Relaxed structures: K3Au3Sb2

A uniaxial stress strained K3Au3Sb2 along [0001]. Positive strain is tensile. The atoms and the rest of the lattice relaxed, so that the only stress is the imposed one.

K3Au3Sb2 (R-3m), relaxed in PBE (VASP):
{"group": "R-3m", "cell": {"a": 6.38, "c": 21.734}, "sites": [["Au", "9e", 0, 0.5, 0], ["K", "3b", 0, 0, 0.5], ["K", "6c", 0, 0, 0.0809], ["Sb", "6c", 0, 0, 0.2427]]}

K3Au3Sb2 (R-3m), -1.5% uniaxial strain along [0001], relaxed in PBE (VASP):
{"group": "R-3m", "cell": {"a": 6.416, "c": 21.408}, "sites": [["Au", "9e", 0, 0.5, 0], ["K", "3b", 0, 0, 0.5], ["K", "6c", 0, 0, 0.0806], ["Sb", "6c", 0, 0, 0.2422]]}

K3Au3Sb2 (R-3m), -0.75% uniaxial strain along [0001], relaxed in PBE (VASP):
{"group": "R-3m", "cell": {"a": 6.398, "c": 21.571}, "sites": [["Au", "9e", 0, 0.5, 0], ["K", "3b", 0, 0, 0.5], ["K", "6c", 0, 0, 0.0807], ["Sb", "6c", 0, 0, 0.2425]]}

K3Au3Sb2 (R-3m), +0.75% uniaxial strain along [0001], relaxed in PBE (VASP):
{"group": "R-3m", "cell": {"a": 6.364, "c": 21.897}, "sites": [["Au", "9e", 0, 0.5, 0], ["K", "3b", 0, 0, 0.5], ["K", "6c", 0, 0, 0.081], ["Sb", "6c", 0, 0, 0.243]]}

K3Au3Sb2 (R-3m), +1.5% uniaxial strain along [0001], relaxed in PBE (VASP):
{"group": "R-3m", "cell": {"a": 6.349, "c": 22.06}, "sites": [["Au", "9e", 0, 0.5, 0], ["K", "3b", 0, 0, 0.5], ["K", "6c", 0, 0, 0.0811], ["Sb", "6c", 0, 0, 0.2434]]}

K3Au3Sb2 (R-3m), +1.5% uniaxial strain along [0001], other dimensions held, relaxed in PBE (VASP):
{"group": "R-3m", "cell": {"a": 6.381, "c": 22.06}, "sites": [["Au", "9e", 0, 0.5, 0], ["K", "3b", 0, 0, 0.5], ["K", "6c", 0, 0, 0.0811], ["Sb", "6c", 0, 0, 0.2438]]}
